Computed properties of Nb4S7Te (P3m1)

Nb4S7Te was built from W4S7Te (P3m1; itself made from WS2 by substitution) by replacing W by Nb.

Method
PBE+D3(BJ): plane-wave DFT (VASP), gave the structure

Computing times, on virtual CPUs of a shared server
Method | k-points | One run
PBE+D3(BJ) (VASP) | 11×11×1 | 2 min on 4 CPUs
One run is the wall time to compute the 12-atom cell from scratch, at fixed geometry with those k-points, plus any analysis of its bands, orbitals and charges, which differs between methods.

The density of states is a broadened average over interpolated bands, and can be 20% or more from the value at the Fermi level itself. The orbitals' densities at the program's own Fermi level add up to more than the PBE+D3(BJ) density of states. Two such values in three are over 10% too low, and some by half. The formation energy's elemental references include the S8 molecule.

Structure
Trigonal, P3m1 (No. 156), with a = 3.336 Å, c = 24.218 Å
S 1b (1/3, 2/3, 0.3131), 1c (2/3, 1/3, 0.0679), 1b (1/3, 2/3, 0.4413), 1c (2/3, 1/3, 0.1961), 1b (1/3, 2/3, 0.7999), 1c (2/3, 1/3, 0.5582), 1c (2/3, 1/3, 0.6862)
Te 1b (1/3, 2/3, 0.9449)
Nb 1b (1/3, 2/3, 0.1324), 1c (2/3, 1/3, 0.3772), 1b (1/3, 2/3, 0.6221), 1c (2/3, 1/3, 0.8605)

Properties
Property | PBE+D3(BJ)
Formation energy (eV/atom) | −1.060
Volume per atom (Å³) | 19.45
Density of states within 0.4 eV of E_F (states/eV per atom) | 0.74

It has no band gap in PBE+D3(BJ), and the states at the Fermi level are mainly Nb d. The tight-binding model GFN1-xTB disagrees on the volume per atom, giving 16.00 Å³.